Crystal record: CsCdSb (P63mc)

CsCdSb was modelled from CsSnSb (P63mc; itself a constructed crystal) by replacing Sn by Cd.

We optimised the atoms and lattice with plane-wave r2SCAN in VASP, keeping the symmetry. We then ran the hybrid HSE06 (PySCF) on the result. For comparison we relaxed it with PBEsol (VASP).

Computing times, on virtual CPUs of a shared Intel Xeon server
Method | k-points | One run
r2SCAN (VASP) | 7×7×2 | not given
PBEsol (VASP) | 7×7×2 | not given
TPSS (VASP) | 7×7×2 | not given
r2SCAN0 (VASP) | 4×4×1 | not given
HSE06 (PySCF) | 4×4×1 | 35 min on 1 CPU
One run is the wall time to compute the 6-atom cell from scratch, at fixed geometry with those k-points, plus any analysis of its bands, orbitals and charges, which differs between methods.

A machine-learned potential finds that this structure, once disturbed, distorts and gains at least 62 meV per atom. Spin-orbit coupling is left out of the properties listed below, though the crystal holds Sb.

The crystal is hexagonal (P63mc). Its primitive cell in fractional coordinates:
a, b, c = 4.875, 4.875, 13.192 Å; α, β, γ = 90°, 90°, 120°
Cd 0 0 0.2576
Cd 0 0 0.7576
Sb 0.3333 0.6667 0.2776
Sb 0.6667 0.3333 0.7776
Cs 0.3333 0.6667 0.9831
Cs 0.6667 0.3333 0.4831

At 0 K, r2SCAN finds a vibration that is very soft or unstable.

Band gap (eV): r2SCAN gives 0.20, HSE06 gives 0.37, PBEsol gives 0.00
Formation energy (eV/atom): r2SCAN gives −0.435, PBEsol gives −0.301
Volume per atom (Å³): r2SCAN gives 45.24, PBEsol gives 43.53
Highest TO phonon at Γ (cm⁻¹): PBEsol gives 152

The r2SCAN gap is so narrow that the bands may be crossed or inverted. r2SCAN0 typically makes a semiconductor's gap 0.7 eV too wide. The hybrid r2SCAN0 in the program VASP disagrees on the band gap, giving 1.19 eV.

A sample of this composition has been made, with a cell that fits P4/nmm (Owens-Baird et al., 2020).